Crystal record: SrRh2Sb2 (P3221)

SrRh2Sb2 was derived from SrIr2P2 (P3221) by replacing Ir by Rh, then replacing P by Sb.

How was it computed?
We optimised the atoms and lattice with plane-wave r2SCAN in our DFT code, keeping the symmetry. For comparison we relaxed it with the hybrid HSE12s (our DFT code) and PBEsol (our DFT code).

Computing times, on virtual CPUs of a shared AMD EPYC server
Method | k-points | One run
r2SCAN (our DFT code) | 6×6×5 | 99 s on 2 CPUs
PBEsol (our DFT code) | 6×6×5 | 2.1 min on 1 CPU
HLE17 (VASP) | 6×6×5 | not given
r2SCAN+rVV10 (VASP) | 6×6×5 | not given
HSE12s (our DFT code) | 6×6×5 | 92 s on 16 CPUs
One run is the wall time to compute the 15-atom cell from scratch, at fixed geometry with those k-points, plus any analysis of its bands, orbitals and charges, which differs between methods.

A machine-learned potential finds that this structure, once disturbed, distorts and gains at least 9 meV per atom. HSE12s tends to make a metal's bands too wide and its moments too large, so a GGA is often nearer to measurement. HSE12s is a refit of the screened hybrid HSE06, with more exact exchange of half the range. The density of states is a broadened average over interpolated bands, and can be 20% or more from the value at the Fermi level itself.

Where are the atoms?
The crystal is trigonal (P3221). Its primitive cell in POSCAR format:
SrRh2Sb2
1.0
7.463 0 0
-3.7315 6.4631 0
0 0 7.6464
Sb Sr Rh
6 3 6
Direct
0.113 0.7745 0.0422
0.2255 0.3385 0.7089
0.6615 0.887 0.3756
0.7745 0.113 0.9578
0.3385 0.2255 0.2911
0.887 0.6615 0.6244
0.399 0 0.6667
0 0.399 0.3333
0.601 0.601 0
0.8743 0 0.6667
0 0.8743 0.3333
0.1257 0.1257 0
0.4747 0 0.1667
0 0.4747 0.8333
0.5253 0.5253 0.5

What does the calculation predict?
Property | r2SCAN | HSE12s | PBEsol
Formation energy (eV/atom) | −0.688 | n/a | −0.580
Volume per atom (Å³) | 24.59 | 24.06 | 23.94
Density of states within 0.4 eV of E_F (states/eV per atom) | 0.33 | 0.23 | 0.35
Highest phonon at Γ (cm⁻¹) | 272 | n/a | 282

It has no band gap in r2SCAN. It has none in HSE12s either. r2SCAN+D3(BJ)-ATM in our DFT code has no result, as its electronic state failed the program's own checks.

What is known of its stability?
At 0 K, r2SCAN finds no imaginary vibration at the zone centre, though the machine-learned potential PET-MAD-S 1.6 finds almost no stiffness against one strain.